Computed properties of Zn3SiGe2N6 (C2/m)

Zn3SiGe2N6 was built from ZnSiN2 (R-3m; itself made from InN by substitution) by replacing 66.7% of the Si by Ge in an ordered pattern.

The geometry is from PBEsol (VASP, 520 eV cutoff) under symmetry constraints. Single-point runs followed with r2SCAN (VASP).

Computing times, on virtual CPUs of a shared Intel Xeon server
Method | k-points | One run
PBEsol (VASP) | 6×6×5 | 2.8 min on 1 CPU
r2SCAN (VASP) | 6×6×5 | 3.8 min on 4 CPUs
One run is the wall time to compute the 12-atom cell from scratch, at fixed geometry with those k-points, plus any analysis of its bands, orbitals and charges, which differs between methods.

Property | PBEsol | r2SCAN
Band gap (eV) | 1.07 | 1.60
Formation energy (eV/atom) | −0.127 | n/a
Volume per atom (Å³) | 9.20 | n/a
Bulk modulus (GPa) | 225 | n/a
Shear modulus (GPa) | 108 | n/a
Debye temperature from elasticity (K) | 630 | n/a

In PBEsol the gap is nearly direct in this ordered cell; the valence edge is mainly N p; the conduction edge is mainly Zn s and Ge s. Local-orbital LDA in the program CP2K disagrees on the formation energy, giving −0.321 eV/atom.

At 0 K, PBEsol finds no imaginary vibration at the zone centre. Its PBEsol energy of mixing from ZnSiN2 and ZnGeN2 in the R-3m structure is +10 meV/atom.

The crystal is monoclinic (C2/m). Its primitive cell in POSCAR format:
Zn3SiGe2N6
1.0
0.0006 5.0487 -0.0014
-4.3714 2.5238 -0.0029
-1.4545 0.8398 5.0016
N Ge Si Zn
6 2 1 3
Direct
0.3463 0.5961 0.215
0.6667 0.9163 0.211
0.987 0.2758 0.215
0.3463 0.0576 0.785
0.6667 0.417 0.789
0.987 0.7372 0.785
0.9997 0.0001 0
0.3336 0.3332 0
0.6667 0.6667 0
0.9964 0.5018 0.5
0.3369 0.8315 0.5
0.6667 0.1667 0.5

Zn has 6 N at 2.18 to 2.27 Å; Si has 6 N at 1.93 to 1.94 Å; Ge has 6 N at 2.02 to 2.03 Å.